CuCoS2 (P21/m)

This crystal was modelled from CuIrS2 (P21/m) by replacing Ir by Co.

We optimised the atoms and lattice with plane-wave r2SCAN in VASP, keeping the symmetry. We then ran the hybrid HSE06 (Quantum ESPRESSO) on the result. For comparison we relaxed it with PBEsol (VASP) and the machine-learned potential SevenNet-0.

Computing times, on virtual CPUs of a shared Intel Xeon server
Method | k-points | One run
r2SCAN (VASP) | 4×7×4 | not given
r2SCAN (GPAW) | 4×7×4 | 3.7 min on 4 CPUs
PBEsol (VASP) | 4×7×4 | not given
MS2 (GPAW) | 4×7×4 | 4.1 min on 2 CPUs
TASK (GPAW) | 4×7×4 | 3.1 min on 2 CPUs
HSE06 (Quantum ESPRESSO) | 2×4×2 | not given
SevenNet-0 | n/a | under 1 s on 1 CPU
One run is the wall time to compute the 8-atom cell from scratch, at fixed geometry with those k-points, plus any analysis of its bands, orbitals and charges, which differs between methods.

The properties listed below are for a state with no moment on Co. The formation energy's elemental references include the S8 molecule.

The crystal is monoclinic (P21/m). Its primitive cell in fractional coordinates:
a, b, c = 5.814, 3.353, 6.85 Å; α, β, γ = 90°, 106.51°, 90°
S 0.1369 0.75 0.6773
S 0.8631 0.25 0.3227
S 0.3528 0.75 0.3268
S 0.6472 0.25 0.6732
Cu 0.1996 0.75 0.0019
Cu 0.8004 0.25 0.9981
Co 0.7503 0.75 0.4942
Co 0.2497 0.25 0.5058

Co has 6 S at 2.24 to 2.27 Å.

At 0 K, PBEsol finds no imaginary vibration at the zone centre.

Band gap (eV): r2SCAN gives 0.50, HSE06 gives 1.10, PBEsol gives 0.14
Formation energy (eV/atom): r2SCAN gives −0.410, PBEsol gives −0.367, SevenNet-0 gives −0.289
Volume per atom (Å³): r2SCAN gives 16.00, PBEsol gives 15.51, SevenNet-0 gives 16.58
Bulk modulus (GPa): r2SCAN gives 110, PBEsol gives 117, SevenNet-0 gives 99
Harmonic-mean hole mass (m_e): r2SCAN gives 1.02
Shear modulus (GPa): r2SCAN gives 36, PBEsol gives 34, SevenNet-0 gives 21
Debye temperature from elasticity (K): r2SCAN gives 363, PBEsol gives 350, SevenNet-0 gives 278

In r2SCAN the gap is indirect; the valence edge is mainly S p and Cu d; the conduction edge is mainly Co d.